Relaxed structures: TaCo2Al5

Hydrostatic pressure was applied to TaCo2Al5. The atoms and the lattice relaxed at each pressure.

TaCo2Al5 (I4/mmm), relaxed in LDA (GPAW):
{"group": "I4/mmm", "cell": {"a": 3.857, "c": 14.143}, "sites": [["Al", "2b", 0, 0, 0.5], ["Al", "8g", 0, 0.5, 0.1474], ["Co", "4e", 0, 0, 0.2435], ["Ta", "2a", 0, 0, 0]]}

TaCo2Al5 (I4/mmm), relaxed in TM (VASP):
{"group": "I4/mmm", "cell": {"a": 3.881, "c": 14.224}, "sites": [["Al", "2b", 0, 0, 0.5], ["Al", "8g", 0, 0.5, 0.1468], ["Co", "4e", 0, 0, 0.2441], ["Ta", "2a", 0, 0, 0]]}

TaCo2Al5 (I4/mmm), relaxed in HISS+SOC (our DFT code):
{"group": "I4/mmm", "cell": {"a": 3.873, "c": 14.145}, "sites": [["Al", "2b", 0, 0, 0.5], ["Al", "8g", 0, 0.5, 0.1489], ["Co", "4e", 0, 0, 0.2435], ["Ta", "2a", 0, 0, 0]]}

TaCo2Al5 (I4/mmm), at 1.5 GPa, relaxed in r2SCAN (VASP):
{"group": "I4/mmm", "cell": {"a": 3.88, "c": 14.175}, "sites": [["Al", "2b", 0, 0, 0.5], ["Al", "8g", 0, 0.5, 0.1473], ["Co", "4e", 0, 0, 0.2439], ["Ta", "2a", 0, 0, 0]]}

TaCo2Al5 (I4/mmm), at 1.5 GPa, relaxed in PBEsol (VASP):
{"group": "I4/mmm", "cell": {"a": 3.877, "c": 14.196}, "sites": [["Al", "2b", 0, 0, 0.5], ["Al", "8g", 0, 0.5, 0.1471], ["Co", "4e", 0, 0, 0.2438], ["Ta", "2a", 0, 0, 0]]}

TaCo2Al5 (I4/mmm), at 1.5 GPa, relaxed in r2SCAN+rVV10 (our DFT code):
{"group": "I4/mmm", "cell": {"a": 3.875, "c": 14.163}, "sites": [["Al", "2b", 0, 0, 0.5], ["Al", "8g", 0, 0.5, 0.1471], ["Co", "4e", 0, 0, 0.2439], ["Ta", "2a", 0, 0, 0]]}

TaCo2Al5 (I4/mmm), at 1.5 GPa, relaxed in HSE06 (our DFT code):
{"group": "I4/mmm", "cell": {"a": 3.874, "c": 14.188}, "sites": [["Al", "2b", 0, 0, 0.5], ["Al", "8g", 0, 0.5, 0.1482], ["Co", "4e", 0, 0, 0.2436], ["Ta", "2a", 0, 0, 0]]}

TaCo2Al5 (I4/mmm), at 1.5 GPa, relaxed in HISS+SOC (our DFT code):
{"group": "I4/mmm", "cell": {"a": 3.863, "c": 14.098}, "sites": [["Al", "2b", 0, 0, 0.5], ["Al", "8g", 0, 0.5, 0.1488], ["Co", "4e", 0, 0, 0.2435], ["Ta", "2a", 0, 0, 0]]}

TaCo2Al5 (I4/mmm), at 3 GPa, relaxed in r2SCAN (VASP):
{"group": "I4/mmm", "cell": {"a": 3.87, "c": 14.129}, "sites": [["Al", "2b", 0, 0, 0.5], ["Al", "8g", 0, 0.5, 0.1471], ["Co", "4e", 0, 0, 0.244], ["Ta", "2a", 0, 0, 0]]}

TaCo2Al5 (I4/mmm), at 3 GPa, relaxed in PBEsol (VASP):
{"group": "I4/mmm", "cell": {"a": 3.866, "c": 14.148}, "sites": [["Al", "2b", 0, 0, 0.5], ["Al", "8g", 0, 0.5, 0.147], ["Co", "4e", 0, 0, 0.2438], ["Ta", "2a", 0, 0, 0]]}

TaCo2Al5 (I4/mmm), at 3 GPa, relaxed in r2SCAN+rVV10 (our DFT code):
{"group": "I4/mmm", "cell": {"a": 3.865, "c": 14.117}, "sites": [["Al", "2b", 0, 0, 0.5], ["Al", "8g", 0, 0.5, 0.147], ["Co", "4e", 0, 0, 0.2439], ["Ta", "2a", 0, 0, 0]]}

TaCo2Al5 (I4/mmm), at 3 GPa, relaxed in HSE06 (our DFT code):
{"group": "I4/mmm", "cell": {"a": 3.863, "c": 14.142}, "sites": [["Al", "2b", 0, 0, 0.5], ["Al", "8g", 0, 0.5, 0.1481], ["Co", "4e", 0, 0, 0.2437], ["Ta", "2a", 0, 0, 0]]}

TaCo2Al5 (I4/mmm), at 3 GPa, relaxed in HISS+SOC (our DFT code):
{"group": "I4/mmm", "cell": {"a": 3.853, "c": 14.054}, "sites": [["Al", "2b", 0, 0, 0.5], ["Al", "8g", 0, 0.5, 0.1487], ["Co", "4e", 0, 0, 0.2435], ["Ta", "2a", 0, 0, 0]]}

TaCo2Al5 (I4/mmm), at 6 GPa, relaxed in r2SCAN (VASP):
{"group": "I4/mmm", "cell": {"a": 3.85, "c": 14.042}, "sites": [["Al", "2b", 0, 0, 0.5], ["Al", "8g", 0, 0.5, 0.1469], ["Co", "4e", 0, 0, 0.2441], ["Ta", "2a", 0, 0, 0]]}

TaCo2Al5 (I4/mmm), at 6 GPa, relaxed in PBEsol (VASP):
{"group": "I4/mmm", "cell": {"a": 3.846, "c": 14.059}, "sites": [["Al", "2b", 0, 0, 0.5], ["Al", "8g", 0, 0.5, 0.1468], ["Co", "4e", 0, 0, 0.2439], ["Ta", "2a", 0, 0, 0]]}

TaCo2Al5 (I4/mmm), at 6 GPa, relaxed in LDA (GPAW):
{"group": "I4/mmm", "cell": {"a": 3.816, "c": 13.967}, "sites": [["Al", "2b", 0, 0, 0.5], ["Al", "8g", 0, 0.5, 0.1468], ["Co", "4e", 0, 0, 0.2438], ["Ta", "2a", 0, 0, 0]]}

TaCo2Al5 (I4/mmm), at 6 GPa, relaxed in r2SCAN+rVV10 (our DFT code):
{"group": "I4/mmm", "cell": {"a": 3.845, "c": 14.03}, "sites": [["Al", "2b", 0, 0, 0.5], ["Al", "8g", 0, 0.5, 0.1468], ["Co", "4e", 0, 0, 0.244], ["Ta", "2a", 0, 0, 0]]}

TaCo2Al5 (I4/mmm), at 6 GPa, relaxed in TM (VASP):
{"group": "I4/mmm", "cell": {"a": 3.84, "c": 14.043}, "sites": [["Al", "2b", 0, 0, 0.5], ["Al", "8g", 0, 0.5, 0.1464], ["Co", "4e", 0, 0, 0.2443], ["Ta", "2a", 0, 0, 0]]}

TaCo2Al5 (I4/mmm), at 6 GPa, relaxed in HSE06 (our DFT code):
{"group": "I4/mmm", "cell": {"a": 3.843, "c": 14.054}, "sites": [["Al", "2b", 0, 0, 0.5], ["Al", "8g", 0, 0.5, 0.1478], ["Co", "4e", 0, 0, 0.2438], ["Ta", "2a", 0, 0, 0]]}

TaCo2Al5 (I4/mmm), at 6 GPa, relaxed in HISS+SOC (our DFT code):
{"group": "I4/mmm", "cell": {"a": 3.833, "c": 13.971}, "sites": [["Al", "2b", 0, 0, 0.5], ["Al", "8g", 0, 0.5, 0.1484], ["Co", "4e", 0, 0, 0.2436], ["Ta", "2a", 0, 0, 0]]}
